Orthorhombic Zr2TiBi from first principles

This crystal was derived from Hf2TiBi (Cmcm) by replacing Hf by Zr.

The geometry is from PBEsol (GPAW, 550 eV cutoff) under symmetry constraints. Values from the machine-learned potential PET-MAD-S 1.6, r2SCAN (VASP) and SOGGA11 (VASP) follow a separate relaxation.

Computing times, on virtual CPUs of a shared Intel Xeon server
Method | k-points | One run
PBEsol (GPAW) | 9×9×9 | 7.6 min on 8 CPUs
SOGGA11 (VASP) | 9×9×9 | not given
r2SCAN (VASP) | 9×9×9 | not given
PET-MAD-S 1.6 | n/a | under 1 s on 1 CPU
One run is the wall time to compute the 8-atom cell from scratch, at fixed geometry with those k-points, plus any analysis of its bands, orbitals and charges, which differs between methods.

SOGGA11 is a GGA of the Minnesota family, which keeps the gradient expansion to second order and was otherwise fitted to molecules. The density of states is a broadened average over interpolated bands, and can be 20% or more from the value at the Fermi level itself.

The crystal is orthorhombic (Cmcm). Its primitive cell in extended XYZ format, in Å:
8
Lattice="3.9056 0 0 0 0 4.4175 1.9528 -10.0457 0" pbc="T T T"
Ti 3.906 -6.34 3.313
Ti 1.953 -3.706 1.104
Zr 1.953 -8.682 3.313
Zr 3.906 -1.363 1.104
Zr 1.953 -1.095 3.313
Zr 3.906 -8.95 1.104
Bi 3.906 -3.52 3.313
Bi 1.953 -6.526 1.104

Formation energy (eV/atom): PBEsol gives −0.165, PET-MAD-S 1.6 gives −0.164, r2SCAN gives −0.150, SOGGA11 gives −0.271
Volume per atom (Å³): PBEsol gives 21.67, PET-MAD-S 1.6 gives 22.96, r2SCAN gives 22.91, SOGGA11 gives 23.14
Bulk modulus (GPa): PET-MAD-S 1.6 gives 80
Density of states at E_F (states/eV per atom): PBEsol gives 1.10, r2SCAN gives 1.14, SOGGA11 gives 1.18

It has no band gap in PBEsol, and the states at the Fermi level are mainly Ti d and Zr d.

At 0 K, PET-MAD-S 1.6 finds no imaginary vibration in a supercell of 32 atoms.